Relaxed structures: Mg3La3Au2In

Films of Mg3La3Au2In with (10-10) faces were cut to different thicknesses. Each has the bulk's composition, and bare surfaces. Indices refer to the conventional cell of the ordered crystal (P-62m). The in-plane lattice was held at the bulk's, and all atoms relaxed.

Mg3La3Au2In (P-62m), relaxed in PBEsol:
{"group": "P-62m", "cell": {"a": 7.561, "c": 4.575}, "sites": [["Au", "2d", "1/3", "2/3", 0.5], ["In", "1a", 0, 0, 0], ["La", "3f", 0, 0.4322, 0], ["Mg", "3g", 0, 0.754, 0.5]]}

The (10-10) surface of Mg3La3Au2In (P-62m), 6.5 Å film, relaxed in r2SCAN:
9
Lattice="7.6923 0 0 0 4.5881 0 0 0 18.6604" pbc="T T F"
La 5.706 0 6.639
Au 7.625 2.294 7.377
Mg 2.774 2.294 7.617
La 0.605 0 9.33
In 3.88 0 9.33
Mg 5.613 2.294 9.33
Mg 2.774 2.294 11.043
Au 7.625 2.294 11.283
La 5.706 0 12.021

The (10-10) surface of Mg3La3Au2In (P-62m), 6.5 Å film, relaxed in PBEsol:
9
Lattice="7.5611 0 0 0 4.5755 0 0 0 18.6604" pbc="T T F"
La 5.624 0 6.678
Au 7.488 2.288 7.385
Mg 2.723 2.288 7.611
La 0.58 0 9.33
In 3.812 0 9.33
Mg 5.525 2.288 9.33
Mg 2.723 2.288 11.049
Au 7.488 2.288 11.275
La 5.624 0 11.983

The (10-10) surface of Mg3La3Au2In (P-62m), 13.1 Å film, relaxed in r2SCAN:
18
Lattice="7.6923 0 0 0 4.5881 0 0 0 25.2087" pbc="T T F"
La 5.794 0 6.567
Au 7.643 2.294 7.379
Mg 2.787 2.294 7.47
In 3.848 0 9.191
La 0.569 0 9.332
Mg 5.648 2.294 9.291
Mg 2.902 2.294 10.871
Au 7.661 2.294 11.528
La 5.457 0 12.122
La 1.611 0 13.087
Au 3.815 2.294 13.681
Mg 6.748 2.294 14.337
La 4.415 0 15.876
Mg 1.801 2.294 15.918
In 0.002 0 16.018
Mg 6.633 2.294 17.739
Au 3.797 2.294 17.829
La 1.948 0 18.642

The (10-10) surface of Mg3La3Au2In (P-62m), 13.1 Å film, relaxed in PBEsol:
18
Lattice="7.5611 0 0 0 4.5755 0 0 0 25.2087" pbc="T T F"
La 5.718 0 6.662
Au 7.51 2.288 7.445
Mg 2.739 2.288 7.521
In 3.788 0 9.244
La 0.55 0 9.384
Mg 5.567 2.288 9.368
Mg 2.835 2.288 10.909
Au 7.524 2.288 11.541
La 5.356 0 12.142
La 1.576 0 13.067
Au 3.743 2.288 13.668
Mg 6.615 2.288 14.3
La 4.33 0 15.825
Mg 1.787 2.288 15.841
In 0.007 0 15.965
Mg 6.519 2.288 17.688
Au 3.73 2.288 17.764
La 1.937 0 18.547

The (10-10) surface of Mg3La3Au2In (P-62m), 19.6 Å film, relaxed in r2SCAN:
27
Lattice="7.6923 0 0 0 4.5881 0 0 0 31.757" pbc="T T F"
La 5.811 0 6.515
Au 7.66 2.294 7.327
Mg 2.801 2.294 7.417
In 3.86 0 9.132
Mg 5.659 2.294 9.238
La 0.571 0 9.288
Mg 2.916 2.294 10.813
Au 7.687 2.294 11.472
La 5.463 0 12.069
La 1.644 0 13.016
Au 3.812 2.294 13.663
Mg 6.722 2.294 14.251
La 4.357 0 15.878
In 7.661 0 15.878
Mg 1.849 2.294 15.878
Mg 6.722 2.294 17.506
Au 3.812 2.294 18.094
La 1.644 0 18.741
La 5.463 0 19.688
Au 7.687 2.294 20.285
Mg 2.916 2.294 20.944
La 0.571 0 22.469
Mg 5.659 2.294 22.519
In 3.86 0 22.625
Mg 2.801 2.294 24.34
Au 7.66 2.294 24.43
La 5.811 0 25.242

The (10-10) surface of Mg3La3Au2In (P-62m), 19.6 Å film, relaxed in PBEsol:
27
Lattice="7.5611 0 0 0 4.5755 0 0 0 31.757" pbc="T T F"
La 5.737 0 6.668
Mg 2.751 2.288 7.528
Au 7.527 2.288 7.451
In 3.798 0 9.242
La 0.552 0 9.398
Mg 5.58 2.288 9.372
Mg 2.851 2.288 10.909
Au 7.552 2.288 11.543
La 5.367 0 12.141
La 1.615 0 13.055
Au 3.745 2.288 13.701
Mg 6.597 2.288 14.265
La 4.274 0 15.878
In 7.53 0 15.878
Mg 1.83 2.288 15.878
Mg 6.597 2.288 17.492
Au 3.745 2.288 18.056
La 1.615 0 18.702
La 5.367 0 19.616
Au 7.552 2.288 20.214
Mg 2.851 2.288 20.848
La 0.552 0 22.359
Mg 5.58 2.288 22.385
In 3.798 0 22.515
Mg 2.751 2.288 24.229
Au 7.527 2.288 24.306
La 5.737 0 25.089
